Relaxed structures from a DFT study of Mo on Zr's site in ZrO2 (Pca21)

They can include metastable forms and reference structures, such as a clean host or a free molecule. Learned potentials proposed many of the starting structures, and made any amorphous part.

A periodic cell (MoO128Zr63, charge -3, atomic moments summing to 1 μB), relaxed in r2SCAN:
192
Lattice="0 10.1442 10.1948 0 10.1442 -10.1948 -10.5722 10.1442 0" pbc="T T T"
O -1.215 10.385 -8.964
O -3.87 15.039 -8.931
O -6.503 15.422 -8.926
O -9.166 20.046 -8.893
O -7.219 18.11 -8.374
O -1.963 13.09 -8.316
Zr -0.174 9.027 -7.698
Zr -2.761 11.33 -7.698
Zr -5.44 14.044 -7.673
Zr -8.096 16.431 -7.643
O -1.409 10.345 -6.382
O -4.063 15.032 -6.379
O -6.711 15.402 -6.377
O -9.319 20.047 -6.344
O -5.976 13.03 -5.857
O -0.706 7.959 -5.815
O -3.322 12.333 -5.802
O -8.616 17.388 -5.798
O -3.346 17.404 -5.837
O -5.99 18.091 -5.832
O -0.693 13.104 -5.681
O -8.559 22.43 -5.648
Zr -2.459 8.975 -5.115
Zr -5.105 11.349 -5.118
Zr -7.768 14.034 -5.106
Zr -2.482 14.046 -5.091
Zr -10.408 16.409 -5.075
Zr -5.121 16.396 -5.105
Zr -7.763 19.112 -5.109
Zr -10.382 21.499 -5.143
O -6.487 10.313 -3.864
O -1.181 5.233 -3.803
O -3.85 9.965 -3.832
O -1.212 10.356 -3.842
O -9.102 15.037 -3.795
O -3.863 15.044 -3.813
O -6.49 15.398 -3.826
O -1.216 15.418 -3.818
O -9.152 20.105 -3.818
O -3.862 20.099 -3.831
O -6.509 20.489 -3.825
O -9.141 25.186 -3.799
O -7.18 12.996 -3.35
O -1.932 7.963 -3.282
O -4.584 12.336 -3.261
O -9.867 17.423 -3.268
O -4.584 17.421 -3.286
O -7.228 18.101 -3.265
O -1.924 18.079 -3.322
O -1.964 13.065 -3.221
O -9.896 22.47 -3.226
O -7.235 23.212 -3.219
Zr -2.779 6.248 -2.556
Zr -5.443 8.969 -2.57
Zr -0.157 8.981 -2.574
Zr -8.124 11.302 -2.641
Zr -2.81 11.344 -2.567
Zr -0.167 14.046 -2.556
Zr -2.809 16.424 -2.552
Zr -5.463 19.112 -2.556
Zr -8.106 21.491 -2.571
Zr -0.105 3.791 -2.467
Zr -5.495 14.037 -2.52
Zr -8.081 16.386 -2.514
O -1.57 20.327 -1.403
O -1.44 5.273 -1.269
O -4.064 9.962 -1.286
O -6.701 10.377 -1.31
O -1.431 10.353 -1.289
O -4.078 15.021 -1.263
O -6.71 15.408 -1.275
O -1.433 15.417 -1.271
O -9.367 20.122 -1.283
O -4.141 20.125 -1.273
O -6.742 20.493 -1.28
O -9.362 25.189 -1.26
O -9.392 15.1 -1.233
O -8.749 12.519 -1.113
O -0.713 2.885 -0.711
O -3.352 7.279 -0.738
O -5.998 7.978 -0.743
O -0.715 7.98 -0.736
O -3.361 12.344 -0.719
O -6.052 13.017 -0.664
O -0.711 13.05 -0.714
O -8.649 17.445 -0.718
O -3.368 17.419 -0.742
O -6.006 18.106 -0.721
O -0.703 18.087 -0.721
O -8.636 22.494 -0.719
O -3.36 22.478 -0.727
O -5.991 23.2 -0.721
O -8.63 27.57 -0.715
Zr -2.439 3.867 -0.01
Zr -5.124 6.273 -0.018
Zr -7.785 9.033 -0.035
Zr -2.483 8.976 -0.023
Zr -5.131 11.334 -0.02
Zr -2.488 14.05 -0.014
Zr -10.427 16.421 0.003
Zr -5.157 16.383 -0.014
Zr -7.772 19.119 -0.013
Zr -2.474 19.138 -0.019
Zr -10.412 21.49 -0.022
Zr -5.134 21.494 -0.014
Zr -7.768 24.201 -0.015
Zr -10.404 26.568 0.009
Zr -7.913 13.86 0.153
Mo -9.956 11.63 0.315
O -1.236 5.288 1.264
O -3.857 9.97 1.266
O -6.492 10.334 1.252
O -1.222 10.349 1.253
O -3.86 15.045 1.276
O -9.175 15.086 1.344
O -6.509 15.427 1.301
O -1.222 15.417 1.278
O -9.151 20.124 1.251
O -3.868 20.109 1.263
O -6.5 20.488 1.264
O -9.137 25.18 1.289
O -4.571 7.274 1.807
O -1.936 7.962 1.801
O -4.605 12.342 1.839
O -1.948 13.04 1.809
O -9.85 17.44 1.826
O -4.58 17.413 1.827
O -7.222 18.127 1.835
O -1.929 18.115 1.828
O -9.87 22.492 1.81
O -4.569 22.483 1.821
O -7.21 23.179 1.796
O -9.873 27.55 1.845
O -7.26 13.126 2.04
O -10.044 12.144 2.376
Zr -2.801 6.249 2.522
Zr -5.451 8.972 2.534
Zr -0.168 8.97 2.515
Zr -2.815 11.344 2.534
Zr -0.163 14.05 2.538
Zr -2.8 16.42 2.543
Zr -5.431 19.122 2.529
Zr -8.082 21.485 2.515
Zr -0.152 3.891 2.565
Zr -8.125 11.337 2.556
Zr -5.441 14.065 2.565
Zr -8.073 16.412 2.554
O -1.412 5.273 3.815
O -4.055 9.959 3.812
O -6.668 10.326 3.817
O -1.43 10.325 3.786
O -4.051 15.047 3.832
O -6.684 15.443 3.847
O -1.425 15.414 3.831
O -9.337 20.094 3.779
O -4.049 20.115 3.809
O -6.697 20.492 3.799
O -9.369 25.174 3.841
O -9.327 15.026 3.861
O -0.696 7.958 4.344
O -0.726 13.015 4.313
O -8.623 22.485 4.31
O -3.339 12.335 4.373
O -5.946 13.074 4.441
O -8.628 17.407 4.39
O -3.347 17.424 4.368
O -5.976 18.113 4.365
Zr -10.416 21.462 5.023
Zr -2.471 8.957 5.084
Zr -5.12 11.331 5.084
Zr -7.747 14.047 5.11
Zr -2.452 14.035 5.106
Zr -10.407 16.415 5.11
Zr -5.111 16.411 5.095
Zr -7.75 19.111 5.06
O -1.207 10.34 6.321
O -9.163 20.08 6.316
O -3.842 15.041 6.37
O -6.491 15.423 6.384
O -9.86 22.493 6.741
O -4.597 12.341 6.921
O -1.93 13.023 6.919
O -9.872 17.419 6.94
O -4.572 17.415 6.92
O -7.219 18.111 6.906
Zr -2.802 11.322 7.639
Zr -5.44 14.044 7.639
Zr -0.161 9.024 7.684
Zr -8.103 16.431 7.651
O -4.069 15.046 8.912
O -6.713 15.427 8.924
O -9.311 20.144 8.899

A periodic cell (MoO128Zr63, charge -1, atomic moments summing to 2.8 μB), relaxed in r2SCAN:
192
Lattice="0 10.1442 10.1948 0 10.1442 -10.1948 -10.5722 10.1442 0" pbc="T T T"
O -1.22 10.349 -8.952
O -3.869 15.027 -8.923
O -6.506 15.404 -8.92
O -9.14 20.092 -8.892
O -7.228 18.102 -8.366
O -1.95 13.056 -8.334
Zr -0.173 8.979 -7.675
Zr -2.792 11.323 -7.674
Zr -5.448 14.03 -7.655
Zr -8.097 16.405 -7.647
O -1.42 10.337 -6.38
O -4.075 15.028 -6.372
O -6.719 15.397 -6.37
O -9.353 20.091 -6.361
O -0.709 7.955 -5.821
O -3.345 12.326 -5.817
O -5.991 13.025 -5.822
O -0.703 13.05 -5.775
O -8.637 17.394 -5.811
O -3.363 17.41 -5.837
O -6.002 18.095 -5.827
O -8.614 22.462 -5.772
Zr -2.475 8.96 -5.111
Zr -5.12 11.325 -5.109
Zr -7.774 14.027 -5.095
Zr -2.487 14.025 -5.096
Zr -10.419 16.395 -5.092
Zr -5.127 16.4 -5.104
Zr -7.778 19.1 -5.103
Zr -10.406 21.476 -5.109
O -1.214 5.245 -3.807
O -3.859 9.952 -3.825
O -6.502 10.327 -3.825
O -1.219 10.332 -3.83
O -9.139 15.032 -3.818
O -3.861 15.031 -3.821
O -6.502 15.402 -3.822
O -1.215 15.393 -3.814
O -9.153 20.098 -3.817
O -3.863 20.091 -3.822
O -6.51 20.476 -3.821
O -9.146 25.176 -3.808
O -1.937 7.95 -3.278
O -4.578 12.33 -3.277
O -7.217 13.023 -3.272
O -1.948 13.029 -3.257
O -9.869 17.408 -3.272
O -4.586 17.405 -3.277
O -7.231 18.098 -3.276
O -1.926 18.068 -3.322
O -9.877 22.469 -3.259
O -7.231 23.177 -3.263
Zr -2.8 6.244 -2.551
Zr -5.448 8.958 -2.558
Zr -0.166 8.961 -2.558
Zr -2.807 11.324 -2.557
Zr -5.45 14.028 -2.555
Zr -8.098 16.397 -2.558
Zr -2.801 16.405 -2.558
Zr -5.459 19.104 -2.554
Zr -8.1 21.472 -2.556
Zr -0.166 3.842 -2.515
Zr -8.116 11.315 -2.549
Zr -0.167 14.029 -2.55
O -1.54 20.35 -1.363
O -1.427 5.255 -1.262
O -4.07 9.955 -1.276
O -6.698 10.341 -1.275
O -1.431 10.327 -1.279
O -9.353 15.04 -1.269
O -4.071 15.024 -1.271
O -6.709 15.411 -1.277
O -1.433 15.396 -1.269
O -9.368 20.101 -1.272
O -4.13 20.11 -1.269
O -6.74 20.473 -1.271
O -9.36 25.168 -1.266
O -0.706 2.868 -0.714
O -3.355 7.262 -0.731
O -5.999 7.954 -0.731
O -0.714 7.952 -0.728
O -3.351 12.327 -0.724
O -8.613 12.362 -0.745
O -5.984 13.039 -0.719
O -0.712 13.026 -0.72
O -8.646 17.407 -0.727
O -3.362 17.408 -0.742
O -6.007 18.095 -0.723
O -0.711 18.071 -0.724
O -8.641 22.478 -0.722
O -3.362 22.466 -0.721
O -6.001 23.173 -0.73
O -8.625 27.532 -0.706
Zr -2.454 3.853 -0.003
Zr -5.123 6.248 -0.014
Zr -7.775 8.971 -0.019
Zr -2.487 8.959 -0.009
Zr -5.128 11.33 -0.009
Zr -7.763 14.049 -0.01
Zr -2.486 14.03 -0.007
Zr -10.417 16.396 -0.008
Zr -5.122 16.402 -0.013
Zr -7.777 19.1 -0.008
Zr -2.484 19.119 -0.016
Zr -10.415 21.473 -0.01
Zr -5.139 21.474 -0.006
Zr -7.772 24.18 -0.007
Zr -10.412 26.546 0.001
Mo -10.236 11.411 0.182
O -1.224 5.276 1.283
O -3.864 9.958 1.272
O -6.503 10.333 1.276
O -1.222 10.331 1.266
O -9.153 15.022 1.285
O -3.86 15.032 1.276
O -6.505 15.411 1.278
O -1.22 15.403 1.281
O -9.152 20.101 1.27
O -3.869 20.098 1.273
O -6.51 20.47 1.276
O -9.145 25.166 1.286
O -4.582 7.262 1.814
O -1.942 7.956 1.817
O -4.583 12.337 1.824
O -7.228 13.031 1.822
O -1.94 13.025 1.821
O -9.864 17.406 1.819
O -4.576 17.406 1.82
O -7.225 18.099 1.828
O -1.934 18.104 1.834
O -9.868 22.475 1.82
O -4.579 22.474 1.826
O -7.217 23.164 1.812
O -9.869 27.548 1.831
O -9.882 12.337 1.989
Zr -2.813 6.251 2.534
Zr -5.453 8.957 2.538
Zr -0.168 8.959 2.532
Zr -2.811 11.328 2.539
Zr -5.45 14.036 2.543
Zr -0.164 14.03 2.545
Zr -8.097 16.403 2.549
Zr -2.802 16.404 2.546
Zr -5.445 19.105 2.541
Zr -8.092 21.472 2.536
Zr -0.181 3.923 2.574
Zr -8.075 11.332 2.568
O -1.438 5.269 3.837
O -4.075 9.959 3.821
O -6.709 10.326 3.83
O -1.429 10.327 3.807
O -9.358 15.04 3.845
O -4.074 15.03 3.824
O -6.716 15.404 3.827
O -1.431 15.401 3.832
O -9.354 20.098 3.811
O -4.062 20.098 3.818
O -6.709 20.476 3.82
O -9.367 25.172 3.831
O -0.707 7.953 4.352
O -3.354 12.332 4.369
O -5.998 13.025 4.367
O -0.715 13.019 4.359
O -8.637 17.409 4.378
O -3.352 17.405 4.372
O -5.992 18.098 4.371
O -8.635 22.48 4.352
Zr -2.478 8.956 5.087
Zr -5.124 11.327 5.095
Zr -7.767 14.038 5.106
Zr -2.477 14.026 5.1
Zr -10.418 16.419 5.117
Zr -5.123 16.401 5.093
Zr -7.766 19.11 5.09
Zr -10.411 21.465 5.078
O -1.214 10.332 6.345
O -3.858 15.029 6.371
O -6.501 15.403 6.374
O -9.151 20.104 6.353
O -4.595 12.335 6.912
O -1.942 13.017 6.917
O -9.864 17.409 6.934
O -4.578 17.401 6.921
O -7.221 18.099 6.918
O -9.855 22.483 6.884
Zr -2.804 11.31 7.647
Zr -5.445 14.031 7.64
Zr -0.169 8.996 7.669
Zr -8.097 16.408 7.651
O -4.069 15.025 8.917
O -6.711 15.401 8.923
O -9.324 20.068 8.903

A periodic cell (MoO128Zr63, charge +1, atomic moments summing to 0.9 μB), relaxed in r2SCAN:
192
Lattice="0 10.1442 10.1948 0 10.1442 -10.1948 -10.5722 10.1442 0" pbc="T T T"
O -1.154 10.4 -8.945
O -3.857 15.025 -8.916
O -6.504 15.4 -8.91
O -9.16 20.098 -8.932
O -7.223 18.102 -8.369
O -1.946 13.046 -8.347
Zr -0.154 8.964 -7.66
Zr -2.804 11.339 -7.638
Zr -5.453 14.03 -7.638
Zr -8.093 16.392 -7.644
O -1.427 10.322 -6.382
O -4.07 15.029 -6.364
O -6.716 15.4 -6.36
O -9.351 20.101 -6.378
O -8.675 22.502 -5.896
O -0.706 7.955 -5.828
O -3.359 12.332 -5.817
O -6.001 13.024 -5.812
O -0.719 13.006 -5.847
O -8.638 17.403 -5.82
O -3.346 17.403 -5.816
O -5.992 18.095 -5.82
Zr -2.483 8.956 -5.102
Zr -5.129 11.323 -5.092
Zr -7.771 14.029 -5.096
Zr -2.486 14.029 -5.098
Zr -10.415 16.408 -5.102
Zr -5.124 16.396 -5.095
Zr -7.763 19.095 -5.096
Zr -10.414 21.463 -5.104
O -1.208 5.257 -3.81
O -3.862 9.951 -3.814
O -6.507 10.334 -3.806
O -1.218 10.325 -3.823
O -9.153 15.024 -3.811
O -3.859 15.026 -3.813
O -6.503 15.398 -3.814
O -1.22 15.4 -3.819
O -9.144 20.102 -3.823
O -3.853 20.107 -3.812
O -6.498 20.467 -3.817
O -9.147 25.169 -3.82
O -1.933 7.941 -3.278
O -4.583 12.332 -3.266
O -7.234 13.03 -3.252
O -1.931 13.018 -3.279
O -9.857 17.403 -3.269
O -4.572 17.405 -3.271
O -7.215 18.092 -3.27
O -1.933 18.107 -3.253
O -9.854 22.482 -3.296
O -7.217 23.156 -3.291
Zr -0.144 3.887 -2.572
Zr -0.167 8.953 -2.554
Zr -2.809 11.324 -2.551
Zr -0.162 14.027 -2.552
Zr -2.798 6.245 -2.54
Zr -5.449 8.951 -2.549
Zr -8.087 11.333 -2.545
Zr -5.447 14.032 -2.549
Zr -8.085 16.401 -2.548
Zr -2.806 16.398 -2.542
Zr -5.439 19.104 -2.547
Zr -8.088 21.466 -2.549
O -1.419 5.17 -1.257
O -4.079 9.953 -1.264
O -6.743 10.309 -1.262
O -1.431 10.318 -1.268
O -9.354 15 -1.259
O -4.075 15.029 -1.262
O -6.71 15.4 -1.263
O -1.427 15.399 -1.266
O -9.358 20.091 -1.266
O -4.05 20.101 -1.267
O -6.708 20.471 -1.264
O -9.358 25.18 -1.268
O -8.659 27.587 -0.757
O -0.686 2.731 -0.712
O -3.343 7.245 -0.717
O -5.991 7.948 -0.713
O -0.719 7.922 -0.739
O -8.696 12.295 -0.665
O -3.366 12.338 -0.726
O -6.039 12.998 -0.734
O -0.716 13.017 -0.729
O -8.634 17.389 -0.714
O -3.346 17.414 -0.715
O -5.994 18.098 -0.724
O -0.712 18.102 -0.722
O -8.646 22.478 -0.733
O -3.354 22.482 -0.72
O -6 23.162 -0.725
Zr -2.506 3.871 0.025
Zr -5.127 6.247 -0.001
Zr -7.76 8.942 0.016
Zr -2.483 8.952 0.001
Mo -10.375 11.344 0.004
Zr -5.123 11.322 0.001
Zr -7.765 14.042 0.007
Zr -2.485 14.032 0.002
Zr -10.408 16.393 0.004
Zr -5.12 16.406 0.003
Zr -7.763 19.098 0.006
Zr -2.467 19.118 -0.002
Zr -10.412 21.467 0.002
Zr -5.121 21.467 0.003
Zr -7.769 24.17 -0.001
Zr -10.413 26.541 -0.003
O -1.21 5.251 1.285
O -3.856 9.954 1.284
O -6.499 10.325 1.287
O -1.215 10.322 1.283
O -9.155 15.007 1.292
O -3.86 15.033 1.286
O -6.51 15.387 1.277
O -1.218 15.411 1.283
O -9.142 20.097 1.29
O -3.834 20.113 1.286
O -6.493 20.468 1.286
O -9.148 25.174 1.278
O -9.921 12.268 1.692
O -4.577 7.256 1.829
O -1.93 7.949 1.827
O -4.585 12.334 1.82
O -7.247 13.017 1.824
O -1.934 13.025 1.824
O -9.864 17.4 1.824
O -4.574 17.408 1.828
O -7.216 18.089 1.828
O -1.932 18.135 1.827
O -9.862 22.478 1.826
O -4.577 22.485 1.824
O -7.223 23.166 1.829
O -9.858 27.553 1.818
Zr -8.074 11.303 2.539
Zr -0.163 14.031 2.549
Zr -2.804 16.41 2.548
Zr -0.171 3.888 2.55
Zr -2.804 6.258 2.553
Zr -5.434 8.954 2.556
Zr -0.161 8.957 2.557
Zr -2.804 11.327 2.551
Zr -5.448 14.029 2.556
Zr -8.094 16.4 2.554
Zr -5.443 19.103 2.557
Zr -8.09 21.469 2.556
O -1.419 5.244 3.821
O -4.07 9.958 3.835
O -6.718 10.328 3.827
O -1.429 10.331 3.836
O -9.368 15.031 3.829
O -4.073 15.032 3.829
O -6.718 15.397 3.83
O -1.43 15.401 3.832
O -4.071 20.105 3.834
O -6.714 20.47 3.836
O -9.357 25.173 3.831
O -9.359 20.098 3.851
O -0.714 7.95 4.379
O -3.356 12.339 4.371
O -6.006 13.016 4.369
O -0.709 13.023 4.378
O -8.639 17.405 4.374
O -3.354 17.408 4.369
O -5.995 18.096 4.382
O -8.638 22.473 4.381
Zr -2.482 8.962 5.102
Zr -5.121 11.329 5.102
Zr -7.776 14.027 5.086
Zr -2.483 14.033 5.096
Zr -10.411 16.4 5.098
Zr -5.122 16.398 5.103
Zr -7.767 19.099 5.103
Zr -10.413 21.475 5.104
O -1.212 10.328 6.393
O -3.853 15.027 6.383
O -6.502 15.394 6.377
O -9.139 20.087 6.423
O -4.565 12.336 6.924
O -1.919 13.023 6.927
O -9.866 17.407 6.92
O -4.57 17.397 6.934
O -7.211 18.088 6.92
O -9.851 22.482 6.918
Zr -5.449 14.028 7.646
Zr -8.093 16.394 7.634
Zr -0.172 8.952 7.655
Zr -2.794 11.336 7.653
O -4.075 15.023 8.932
O -6.721 15.402 8.928
O -1.385 10.376 8.965
O -9.437 20.201 8.98

A periodic cell (MoO64Zr31, charge -4), relaxed in r2SCAN:
96
Lattice="10.5722 0 0 5.2861 -10.1442 0 5.2861 0 -10.1948" pbc="T T T"
Zr 18.701 -6.312 -10.186
Zr 10.689 -3.827 -10.174
Mo 11.373 -8.825 -10.116
Zr 13.332 -6.348 -10.065
O 14.666 -9.983 -8.968
O 19.947 -9.963 -8.972
O 11.996 -0.207 -8.959
O 17.287 -5.284 -8.897
O 11.978 -5.246 -8.882
O 9.336 -4.854 -8.889
O 14.645 -4.877 -8.884
O 6.689 -0.308 -8.895
O 16.56 -7.975 -8.397
O 5.978 -2.909 -8.364
O 8.651 -2.206 -8.372
O 13.924 -2.199 -8.359
O 8.605 -7.218 -8.327
O 11.295 -2.884 -8.338
O 13.951 -7.195 -8.243
O 11.214 -7.919 -8.134
Zr 18.39 -8.983 -7.736
Zr 12.988 -8.935 -7.738
Zr 5.103 -1.159 -7.694
Zr 10.405 -1.181 -7.677
Zr 15.731 -6.26 -7.631
Zr 10.38 -6.212 -7.606
Zr 7.749 -3.882 -7.645
Zr 13.068 -3.894 -7.622
O 14.455 -9.975 -6.446
O 9.158 -9.949 -6.406
O 6.497 -0.177 -6.38
O 11.839 -0.223 -6.427
O 6.485 -5.251 -6.327
O 11.789 -5.252 -6.332
O 9.113 -4.878 -6.318
O 14.433 -4.883 -6.328
O 7.245 -7.96 -5.933
O 15.17 -7.263 -5.83
O 9.882 -7.236 -5.782
O 7.215 -2.864 -5.842
O 12.518 -2.894 -5.797
O 4.575 -2.21 -5.827
O 9.887 -2.194 -5.834
O 12.544 -7.965 -5.722
Zr 16.052 -8.98 -5.192
Zr 8.097 -1.165 -5.158
Zr 10.742 -8.946 -5.104
Zr 10.737 -3.893 -5.061
Zr 13.395 -1.174 -5.104
Zr 8.076 -6.323 -5.041
Zr 13.428 -6.277 -5.044
Zr 5.447 -3.901 -5.047
O 9.399 -10.043 -3.898
O 14.637 -9.938 -3.909
O 11.954 -0.203 -3.867
O 12.025 -5.283 -3.794
O 6.795 -5.233 -3.772
O 9.394 -4.915 -3.782
O 14.704 -4.925 -3.764
O 6.737 -0.203 -3.844
O 6.003 -7.905 -3.515
O 8.699 -7.356 -3.351
O 8.642 -2.23 -3.363
O 6.012 -2.863 -3.288
O 11.28 -2.911 -3.26
O 3.345 -2.231 -3.288
O 11.28 -7.988 -3.24
O 13.954 -7.27 -3.204
Zr 13.072 -8.987 -2.577
Zr 5.128 -1.173 -2.593
Zr 10.374 -1.168 -2.598
Zr 10.356 -6.306 -2.532
Zr 7.782 -3.877 -2.493
Zr 13.062 -3.917 -2.515
Zr 7.61 -8.977 -2.397
Zr 5.226 -6.392 -2.375
O 14.323 -10.121 -1.431
O 9.206 -9.944 -1.356
O 7.038 -7.408 -1.273
O 11.758 -5.315 -1.258
O 6.404 -5.043 -1.26
O 1.225 -0.407 -1.318
O 6.48 -0.197 -1.3
O 3.824 -4.912 -1.23
O 9.104 -4.949 -1.245
O 9.833 -2.283 -0.777
O 4.554 -2.178 -0.765
O 12.511 -7.993 -0.716
O 9.8 -7.317 -0.694
O 1.943 -2.945 -0.694
O 7.205 -2.817 -0.704
O 4.594 -7.265 -0.63
Zr 10.736 -8.997 -0.042
Zr 10.741 -3.916 -0.012
Zr 2.786 -1.103 -0.046
Zr 8.139 -1.149 -0.031

A periodic cell (MoO64Zr31, charge -3, atomic moments summing to 1 μB), relaxed in r2SCAN:
96
Lattice="10.5722 0 0 5.2861 -10.1442 0 5.2861 0 -10.1948" pbc="T T T"
Mo 11.264 -8.958 -9.893
O 14.679 -9.995 -8.966
O 19.979 -9.971 -8.968
O 12.017 -0.202 -8.953
O 11.985 -5.298 -8.904
O 17.293 -5.305 -8.929
O 9.352 -4.869 -8.928
O 14.639 -4.876 -8.921
O 6.702 -0.461 -8.805
O 16.566 -7.994 -8.351
O 13.931 -7.232 -8.363
O 11.305 -2.91 -8.376
O 8.671 -2.229 -8.372
O 13.921 -2.21 -8.357
O 8.616 -7.222 -8.318
O 5.963 -2.973 -8.326
O 11.165 -8.001 -7.987
Zr 12.985 -8.961 -7.71
Zr 18.397 -8.987 -7.717
Zr 15.711 -6.267 -7.671
Zr 7.759 -3.891 -7.673
Zr 13.067 -3.918 -7.655
Zr 5.103 -1.196 -7.663
Zr 10.414 -1.199 -7.691
Zr 10.391 -6.212 -7.613
O 9.173 -9.953 -6.394
O 14.478 -9.993 -6.432
O 6.511 -5.288 -6.357
O 9.144 -4.876 -6.36
O 14.453 -4.887 -6.362
O 11.841 -0.221 -6.43
O 11.81 -5.262 -6.344
O 6.515 -0.2 -6.343
O 7.266 -7.99 -5.849
O 15.177 -7.263 -5.837
O 7.232 -2.896 -5.821
O 12.526 -2.899 -5.822
O 4.586 -2.204 -5.795
O 9.892 -2.202 -5.84
O 12.568 -7.976 -5.686
O 9.884 -7.205 -5.723
Zr 16.037 -8.99 -5.194
Zr 10.769 -8.937 -5.127
Zr 8.087 -6.277 -5.091
Zr 13.422 -6.263 -5.066
Zr 5.464 -3.914 -5.082
Zr 10.747 -3.882 -5.077
Zr 8.107 -1.174 -5.145
Zr 13.395 -1.191 -5.131
O 9.354 -9.962 -3.871
O 14.646 -9.943 -3.892
O 11.976 -0.21 -3.89
O 12.023 -5.263 -3.805
O 6.757 -5.246 -3.803
O 9.379 -4.891 -3.814
O 14.687 -4.914 -3.792
O 6.715 -0.209 -3.826
O 6 -7.956 -3.397
O 8.649 -7.264 -3.274
O 5.996 -2.878 -3.271
O 11.283 -2.892 -3.269
O 3.34 -2.185 -3.283
O 8.646 -2.217 -3.342
O 11.259 -7.981 -3.232
O 13.933 -7.255 -3.212
Zr 7.735 -8.976 -2.619
Zr 13.063 -8.989 -2.568
Zr 10.421 -6.263 -2.553
Zr 5.117 -1.168 -2.574
Zr 10.4 -1.151 -2.557
Zr 5.173 -6.355 -2.45
Zr 7.785 -3.876 -2.549
Zr 13.066 -3.882 -2.523
O 14.297 -10.132 -1.425
O 9.168 -9.879 -1.332
O 11.819 -5.288 -1.278
O 6.51 -5.2 -1.26
O 3.877 -4.889 -1.265
O 9.157 -4.892 -1.276
O 1.221 -0.212 -1.347
O 6.457 -0.191 -1.283
O 7.247 -7.823 -0.952
O 4.57 -2.174 -0.758
O 12.544 -8.001 -0.701
O 4.657 -7.26 -0.664
O 9.912 -7.225 -0.684
O 1.937 -2.895 -0.719
O 7.225 -2.866 -0.731
O 9.877 -2.233 -0.736
Zr 10.734 -8.967 -0.027
Zr 8.1 -6.267 0
Zr 13.461 -6.318 -0.01
Zr 5.436 -3.861 -0.018
Zr 10.773 -3.905 -0.009
Zr 8.126 -1.169 -0.026
Zr 2.774 -1.074 -0.029

A periodic cell (MoO64Zr31, charge +2), relaxed in HSE06:
96
Lattice="10.5722 0 0 5.2861 -10.1442 0 5.2861 0 -10.1948" pbc="T T T"
Mo 10.757 -8.976 -10.183
Zr 16.038 -8.955 -10.17
Zr 13.387 -6.263 -10.167
Zr 10.746 -3.914 -10.182
Zr 15.997 -3.869 -10.192
Zr 18.575 -6.238 -10.124
Zr 8.143 -1.239 -10.14
O 20.125 -9.911 -9.02
O 14.723 -9.996 -8.901
O 12.011 -5.258 -8.897
O 17.287 -5.22 -8.905
O 9.374 -4.909 -8.909
O 14.645 -4.899 -8.912
O 6.773 -0.153 -8.938
O 12.103 -0.122 -8.886
O 11.24 -7.995 -8.545
O 16.579 -7.896 -8.403
O 13.925 -7.28 -8.38
O 8.636 -7.25 -8.367
O 6.028 -2.852 -8.401
O 11.316 -2.849 -8.417
O 8.681 -2.21 -8.373
O 13.962 -2.158 -8.403
Zr 13.089 -8.974 -7.648
Zr 18.32 -8.893 -7.581
Zr 10.408 -6.253 -7.629
Zr 15.677 -6.247 -7.612
Zr 7.774 -3.876 -7.617
Zr 13.053 -3.859 -7.639
Zr 5.161 -1.196 -7.638
Zr 10.455 -1.191 -7.6
O 9.13 -9.971 -6.414
O 14.414 -9.963 -6.359
O 6.484 -5.229 -6.361
O 11.768 -5.222 -6.361
O 9.142 -4.907 -6.37
O 14.399 -4.895 -6.36
O 6.499 -0.163 -6.378
O 11.764 -0.144 -6.316
O 12.452 -7.901 -5.922
O 9.829 -7.293 -5.866
O 12.486 -2.833 -5.866
O 4.567 -2.189 -5.853
O 7.182 -7.917 -5.822
O 15.123 -7.273 -5.822
O 7.206 -2.857 -5.843
O 9.851 -2.201 -5.831
Zr 10.734 -8.959 -5.099
Zr 13.357 -6.26 -5.096
Zr 8.096 -6.245 -5.092
Zr 5.44 -3.857 -5.096
Zr 10.741 -3.875 -5.08
Zr 8.087 -1.18 -5.093
Zr 13.376 -1.173 -5.087
Zr 16.003 -8.941 -5.05
O 9.362 -9.96 -3.825
O 14.644 -9.979 -3.806
O 6.71 -5.249 -3.814
O 12.023 -5.238 -3.804
O 9.366 -4.905 -3.817
O 14.655 -4.886 -3.824
O 6.718 -0.17 -3.824
O 12.02 -0.178 -3.742
O 6.022 -7.926 -3.264
O 11.309 -7.918 -3.324
O 8.643 -7.279 -3.285
O 13.965 -7.291 -3.282
O 6.016 -2.87 -3.29
O 11.305 -2.869 -3.288
O 3.375 -2.225 -3.317
O 8.655 -2.209 -3.287
Zr 5.145 -6.219 -2.625
Zr 5.111 -1.197 -2.55
Zr 10.379 -1.207 -2.552
Zr 13.041 -8.953 -2.549
Zr 7.782 -8.936 -2.525
Zr 10.41 -6.257 -2.539
Zr 7.77 -3.886 -2.54
Zr 13.058 -3.887 -2.532
O 9.083 -10.033 -1.264
O 6.479 -5.31 -1.255
O 3.839 -5.056 -1.26
O 9.121 -4.912 -1.262
O 6.474 -0.173 -1.257
O 14.418 -9.949 -1.244
O 11.746 -5.227 -1.248
O 1.047 -0.052 -1.176
O 12.513 -7.909 -0.756
O 9.819 -7.321 -0.765
O 1.909 -2.837 -0.763
O 4.558 -2.276 -0.771
O 9.837 -2.206 -0.764
O 4.673 -7.553 -0.653
O 7.213 -2.888 -0.743
O 7.187 -8.035 -0.617
Zr 8.083 -1.205 -0.007
